Orthorhombic SrNiF4 from first principles

The starting structure is Materials Project mp-1208631.

Method
VASP relaxed the atoms and the lattice in PBE+U, with PBE PAW potentials (F, Ni_pv, Sr_sv), a 520 eV cutoff, Gaussian smearing of 0.05 eV, U = 6.2 eV on Ni d and 4×3×3 k-points along the computed cell's own vectors. r2SCAN was run once at that geometry, with no U, from the same starting spins. The spins are collinear and spin–orbit coupling is left out, so no moment has an orbital part. An atom's moment is the part within a sphere round it, so the atoms' moments needn't add up to the cell's. In a test, such moments on V to Ni lay typically 0.2 to 0.4 μB from measured ordered moments. In a test, a search of spin orders like the one below ended with antiparallel spins for three in four known antiferromagnets, and with parallel ones for seven in eight ferromagnets.

Computing times, on virtual CPUs of a shared server
Method | k-points | Work | Runs | Total CPU time
PBE+U (VASP) | 4×3×3 | 1 cell of 24 atoms, relaxed | 8 | 6.5 h
r2SCAN (VASP) | 4×3×3 | 1 cell of 24 atoms, fixed geometry | 1 | 92 min
A total includes any relaxation, mostly from another method's geometry, and further runs for band edges, spin states, other properties or references, whose cells and meshes can differ.

The PBE+U formation energy is against the pure elements, each relaxed by the same method but with no U on Ni. It includes the fitted corrections of Wang et al. (2021) that the Materials Project uses: −0.462 eV for each F and −2.541 eV for each Ni. In a test on known compounds, such values lay typically 0.05 eV per atom from measured enthalpies, and over 0.18 in one case of ten. It doesn't show whether the crystal is stable against other compounds.

Structure
The crystal is orthorhombic (Cmc21). Its 24-atom cell in POSCAR format:
SrNiF4
1.0
0 0 5.6732
2.0123 -7.3391 0
8.049 0 0
F Ni Sr
16 4 4
Direct
0.8882 0.6772 0.0807
0.3882 0.3228 0.4193
0.5176 0.9305 0.0174
0.0176 0.0695 0.4826
0.2002 0.8272 0.2932
0.7002 0.1728 0.2068
0.3728 0.5936 0.1016
0.8728 0.4064 0.3984
0.8882 0.6772 0.5807
0.3882 0.3228 0.9193
0.5176 0.9305 0.5174
0.0176 0.0695 0.9826
0.2002 0.8272 0.7932
0.7002 0.1728 0.7068
0.3728 0.5936 0.6016
0.8728 0.4064 0.8984
0.1802 0.8284 0.0429
0.6802 0.1716 0.4571
0.1802 0.8284 0.5429
0.6802 0.1716 0.9571
0.1249 0.3146 0.1713
0.6249 0.6854 0.3287
0.1249 0.3146 0.6713
0.6249 0.6854 0.8287

Spin moments in μB, in the same order of atoms:
PBE+U: 0.02 0.02 0.00 0.00 0.00 0.00 0.02 0.02 −0.02 −0.02 0.00 0.00 0.00 0.00 −0.02 −0.02 1.83 1.83 −1.83 −1.83 0.00 0.00 0.00 0.00
r2SCAN: 0.04 0.04 0.00 0.00 0.00 0.00 0.03 0.03 −0.04 −0.04 0.00 0.00 0.00 0.00 −0.03 −0.03 1.74 1.74 −1.74 −1.74 0.00 0.00 0.00 0.00

Results
Net spin moment of the 24-atom cell: PBE+U gives 0.00 μB, r2SCAN gives 0.00 μB
Formation energy: PBE+U gives −3.279 eV/atom
Volume: PBE+U gives 13.96 Å³ per atom

In PBE+U the state given has antiparallel spins that cancel, and a gap at the computed k-points. Its spins started with sizes of 3 μB on Ni. The cell was doubled to hold this order. The crystal was first relaxed from a start with parallel spins, and two other patterns of signs were then tried at that geometry. The lower lay 19 meV per atom of Ni below the first state, so it was relaxed in its turn and is the one given. The first had parallel spins, with a net moment of 8.00 μB for this cell. An order that wasn't tried may lie lower. The relaxation kept the symmetry of the atoms and their starting spins. Any distortions of under 0.02 Å were then averaged out.

Experiment
The measured lattice constant a is 3.935 Å (quoted by Ibarra-Hernández et al., 2024), while PBE+U gives 4.025 Å. The measured lattice constant c is 5.653 Å (quoted by Ibarra-Hernández et al., 2024), while PBE+U gives 5.673 Å. The measured lattice constant b is 14.435 Å (quoted by Ibarra-Hernández et al., 2024), while PBE+U gives 14.678 Å.